Relaxed structures: CaCo2As2

Films of CaCo2As2 with (101) faces were cut to different thicknesses. Each has the bulk's composition, and bare surfaces. Indices refer to the conventional cell of the ordered crystal (I4/mmm). The in-plane lattice was held at the bulk's, and all atoms relaxed.

The (101) surface of CaCo2As2 (I4/mmm), 3.7 Å film, spin-polarized, relaxed in PBE (GPAW):
5
Lattice="4.0226 0 0 -2.0113 5.5184 0 0 0 15.7303" pbc="T T F"
As 0 4.181 6.26
Co 2.011 4.024 7.181
Ca 0 1.464 7.865
Co 0 4.422 8.55
As 2.011 4.264 9.47
